Relaxed structures: ZrCo6Ge3Si3

Hydrostatic pressure was applied to ZrCo6Ge3Si3. The atoms and the lattice relaxed at each pressure.

ZrCo6Ge3Si3 (P-6m2), at 1.5 GPa, relaxed in r2SCAN (VASP):
{"group": "P-6m2", "cell": {"a": 4.93, "c": 7.589}, "sites": [["Co", "6n", 0.0024, 0.5012, 0.2552], ["Ge", "1c", "1/3", "2/3", 0], ["Ge", "1e", "2/3", "1/3", 0], ["Ge", "1f", "2/3", "1/3", 0.5], ["Si", "1d", "1/3", "2/3", 0.5], ["Si", "2g", 0, 0, 0.3435], ["Zr", "1a", 0, 0, 0]]}

ZrCo6Ge3Si3 (P-6m2), at 1.5 GPa, relaxed in PBEsol (Quantum ESPRESSO):
{"group": "P-6m2", "cell": {"a": 4.904, "c": 7.594}, "sites": [["Co", "6n", 0.0022, 0.5011, 0.2547], ["Ge", "1c", "1/3", "2/3", 0], ["Ge", "1e", "2/3", "1/3", 0], ["Ge", "1f", "2/3", "1/3", 0.5], ["Si", "1d", "1/3", "2/3", 0.5], ["Si", "2g", 0, 0, 0.3431], ["Zr", "1a", 0, 0, 0]]}

ZrCo6Ge3Si3 (P-6m2), at 3 GPa, relaxed in r2SCAN (VASP):
{"group": "P-6m2", "cell": {"a": 4.916, "c": 7.577}, "sites": [["Co", "6n", 0.0024, 0.5012, 0.2551], ["Ge", "1c", "1/3", "2/3", 0], ["Ge", "1e", "2/3", "1/3", 0], ["Ge", "1f", "2/3", "1/3", 0.5], ["Si", "1d", "1/3", "2/3", 0.5], ["Si", "2g", 0, 0, 0.3435], ["Zr", "1a", 0, 0, 0]]}

ZrCo6Ge3Si3 (P-6m2), at 3 GPa, relaxed in PBEsol (Quantum ESPRESSO):
{"group": "P-6m2", "cell": {"a": 4.89, "c": 7.582}, "sites": [["Co", "6n", 0.0022, 0.5011, 0.2546], ["Ge", "1c", "1/3", "2/3", 0], ["Ge", "1e", "2/3", "1/3", 0], ["Ge", "1f", "2/3", "1/3", 0.5], ["Si", "1d", "1/3", "2/3", 0.5], ["Si", "2g", 0, 0, 0.3432], ["Zr", "1a", 0, 0, 0]]}

ZrCo6Ge3Si3 (P-6m2), at 6 GPa, relaxed in r2SCAN (VASP):
{"group": "P-6m2", "cell": {"a": 4.89, "c": 7.554}, "sites": [["Co", "6n", 0.0023, 0.5011, 0.255], ["Ge", "1c", "1/3", "2/3", 0], ["Ge", "1e", "2/3", "1/3", 0], ["Ge", "1f", "2/3", "1/3", 0.5], ["Si", "1d", "1/3", "2/3", 0.5], ["Si", "2g", 0, 0, 0.3437], ["Zr", "1a", 0, 0, 0]]}

ZrCo6Ge3Si3 (P-6m2), at 6 GPa, relaxed in PBEsol (Quantum ESPRESSO):
{"group": "P-6m2", "cell": {"a": 4.865, "c": 7.558}, "sites": [["Co", "6n", 0.0022, 0.5011, 0.2545], ["Ge", "1c", "1/3", "2/3", 0], ["Ge", "1e", "2/3", "1/3", 0], ["Ge", "1f", "2/3", "1/3", 0.5], ["Si", "1d", "1/3", "2/3", 0.5], ["Si", "2g", 0, 0, 0.3433], ["Zr", "1a", 0, 0, 0]]}
